Relaxed structures: CoNiF4

One point defect at a time was put into CoNiF4: F vacancy (next to 1 Co and 2 Ni); Co vacancy; Co-on-Ni antisite. The perfect cell has 24 atoms. Its lattice was held, and the atoms relaxed.

A neutral F vacancy (next to 1 Co and 2 Ni) in CoNiF4 (Cmmm), 24-atom cell, spin-polarized, relaxed in PBE (GPAW):
{"group": "Imm2", "cell": {"a": 6.694, "b": 12.608, "c": 6.688}, "sites": [["Co", "2a", 0, 0, 0.9993], ["Co", "2b", 0, 0.5, 0.0072], ["Co", "4d", 0, 0.2495, 0.9995], ["F", "2a", 0, 0, 0.3038], ["F", "2a", 0, 0, 0.6946], ["F", "2b", 0, 0.5, 0.3174], ["F", "4d", 0, 0.2448, 0.2985], ["F", "4d", 0, 0.2504, 0.6955], ["F", "8e", 0.1964, 0.3793, 0.9948], ["F", "8e", 0.2, 0.1236, 0.0029], ["Ni", "4d", 0, 0.125, 0.4979], ["Ni", "4d", 0, 0.3789, 0.5042]]}

A neutral Co-on-Ni antisite in CoNiF4 (Cmmm), 24-atom cell, spin-polarized, relaxed in PBE (GPAW):
{"group": "Immm", "cell": {"a": 6.688, "b": 6.694, "c": 12.608}, "sites": [["Co", "2d", 0, 0.5, 0], ["Co", "4i", 0, 0, 0.1255], ["Co", "4i", 0, 0, 0.3746], ["F", "4g", 0, 0.1978, 0], ["F", "4h", 0, 0.1979, 0.5], ["F", "8l", 0, 0.1983, 0.25], ["F", "8m", 0.1961, 0.5, 0.3756], ["F", "8m", 0.1962, 0.5, 0.1272], ["Ni", "2b", 0, 0.5, 0.5], ["Ni", "4j", 0, 0.5, 0.251]]}
